Trigonal HfTi3MoS10 from first principles

This crystal was built from HfTi3MoSe10 (P3m1; itself made from HfTi4Se10 by substitution) by replacing Se by S.

The geometry is from rev-vdW-DF2 (VASP, 450 eV cutoff) under symmetry constraints. Single-point runs followed with r2SCAN+rVV10 (VASP) and MS-B86bl (VASP).

Computing times, on virtual CPUs of a shared Intel Xeon server
Method | k-points | One run
rev-vdW-DF2 (VASP) | 11×11×1 | not given
r2SCAN+rVV10 (VASP) | 11×11×1 | not given
MS-B86bl (VASP) | 11×11×1 | not given
HSE06 (VASP) | 6×6×1 | not given
PBEsol+DMFT (w2dynamics) | 12×12×1 | 9.2 min on 16 CPUs
One run is the wall time to compute the 15-atom cell from scratch, at fixed geometry with those k-points, plus any analysis of its bands, orbitals and charges, which differs between methods. DMFT's k-points and times are for primitive cells, which can have fewer atoms, and one run covers its bands and all the iterations of its loop.

A machine-learned potential finds that this structure, once disturbed, distorts and gains at least 23 meV per atom. The formation energy's elemental references include the S8 molecule. MS-B86bl is a meta-GGA “made simple”, meant for molecules on metals. The density of states is a broadened average over interpolated bands, and can be 20% or more from the value at the Fermi level itself.

The crystal is trigonal (P3m1). Its primitive cell in extended XYZ format, in Å:
15
Lattice="3.4041 0 0 -1.702 2.948 0 0 0 28.4518" pbc="T T T"
Ti 0 0 8.435
Ti 0 0 2.796
Ti 0 0 20.026
S 1.702 0.983 7.015
S 1.702 0.983 1.369
S 1.702 0.983 24.164
S 1.702 0.983 18.613
S 1.702 0.983 12.691
S 0 1.965 4.208
S 0 1.965 27.108
S 0 1.965 21.452
S 0 1.965 15.783
S 0 1.965 9.854
Mo 0 0 25.636
Hf 0 0 14.236

Property | Method and value
Formation energy (eV/atom) | rev-vdW-DF2 gives −1.352
Volume per atom (Å³) | rev-vdW-DF2 gives 19.03
Density of states within 0.4 eV of E_F (states/eV per atom) | rev-vdW-DF2 gives 0.31, r2SCAN+rVV10 gives 0.25, MS-B86bl gives 0.25

It has no band gap in rev-vdW-DF2, and the states at the Fermi level are mainly Ti d, S p and Mo d. The tight-binding model GFN1-xTB has no result, as it failed a test of convergence. Dynamical mean-field theory (PBEsol+DMFT in w2dynamics; U = 3.2 eV and J = 0.53 eV on Mo d; a static U of 3 eV on S p) describes the paramagnet at 600 K. Such results depend on U and J, and some true Mott insulators stay metals. The paramagnet is a Fermi liquid. It has a mass enhancement of 1.2 and no large unscreened d moment.